Relaxed structures: HfZrN

Hydrostatic pressure was applied to HfZrN. The atoms and the lattice relaxed at each pressure.

HfZrN (Cmmm), at 4 GPa, relaxed in PBEsol (Quantum ESPRESSO):
{"group": "Cmmm", "cell": {"a": 7.433, "b": 7.551, "c": 3.229}, "sites": [["Hf", "4h", 0.2045, 0, 0.5], ["N", "2a", 0, 0, 0], ["N", "2c", 0, 0.5, 0.5], ["Zr", "4i", 0, 0.2956, 0]]}

HfZrN (Cmmm), at 8 GPa, relaxed in PBEsol (Quantum ESPRESSO):
{"group": "Cmmm", "cell": {"a": 7.387, "b": 7.504, "c": 3.212}, "sites": [["Hf", "4h", 0.2047, 0, 0.5], ["N", "2a", 0, 0, 0], ["N", "2c", 0, 0.5, 0.5], ["Zr", "4i", 0, 0.2953, 0]]}

HfZrN (Cmmm), at 16 GPa, relaxed in PBEsol (Quantum ESPRESSO):
{"group": "Cmmm", "cell": {"a": 7.306, "b": 7.419, "c": 3.179}, "sites": [["Hf", "4h", 0.2052, 0, 0.5], ["N", "2a", 0, 0, 0], ["N", "2c", 0, 0.5, 0.5], ["Zr", "4i", 0, 0.2948, 0]]}
